Crystal record: YGaBr6 (Fm-3m)

This crystal was derived from YGaF6 (Fm-3m) by replacing F by Br.

How was it computed?
Structure relaxed by HSE06 in the program VASP. Relaxed separately: r2SCAN (VASP) and the machine-learned potential SevenNet-0.

Computing times, on virtual CPUs of a shared Intel Xeon server
Method | k-points | One run
HSE06 (VASP) | 2×2×2 | 5.2 min on 2 CPUs
r2SCAN (VASP) | 4×4×4 | 3 min on 2 CPUs
LAK (VASP) | 4×4×4 | 4.9 min on 4 CPUs
revPBE0 (VASP) | 2×2×2 | 95 s on 6 CPUs
SevenNet-0 | n/a | under 1 s on 1 CPU
One run is the wall time to compute the 8-atom cell from scratch, at fixed geometry with those k-points, plus any analysis of its bands, orbitals and charges, which differs between methods. Semilocal runs correct the energies, forces and stresses of HSE06 (VASP) and revPBE0 (VASP) for a coarse k-mesh, and a single run's time leaves them out.

A machine-learned potential finds that this structure, once disturbed, distorts and gains at least 107 meV per atom. The formation energy's elemental references include the Br2 molecule. The HSE06 k-mesh is coarse, which can put its gap about 0.05 eV off.

Where are the atoms?
The crystal is cubic (Fm-3m). Its primitive cell in extended XYZ format, in Å:
8
Lattice="0 5.3092 5.3092 5.3092 0 5.3092 5.3092 5.3092 0" pbc="T T T"
Br 2.775 5.309 5.309
Br 7.843 5.309 5.309
Br 5.309 2.775 5.309
Br 5.309 7.843 5.309
Br 5.309 5.309 2.775
Br 5.309 5.309 7.843
Ga 5.309 5.309 5.309
Y 0 0 0

What does the calculation predict?
Band gap (eV): HSE06 gives 1.98, r2SCAN gives 1.36
Formation energy (eV/atom): HSE06 gives −1.321, r2SCAN gives −1.424, SevenNet-0 gives −1.348
Volume per atom (Å³): HSE06 gives 37.41, r2SCAN gives 37.44, SevenNet-0 gives 39.49
Bulk modulus (GPa): HSE06 gives 35, r2SCAN gives 35, SevenNet-0 gives 28

In HSE06 the gap is direct; the valence edge is mainly Br p; the conduction edge is mainly Ga s and Br p. Local-orbital AM05 in the program SIESTA disagrees on the band gap, giving 0.59 eV. revPBE0 typically makes a semiconductor's gap 0.6 eV too wide. The hybrid revPBE0 in the program VASP disagrees on the band gap, giving 2.66 eV.

What is known of its stability?
At 0 K, PBEsol in the program VASP finds it unstable, with imaginary vibration at the zone centre (down to 44i cm⁻¹).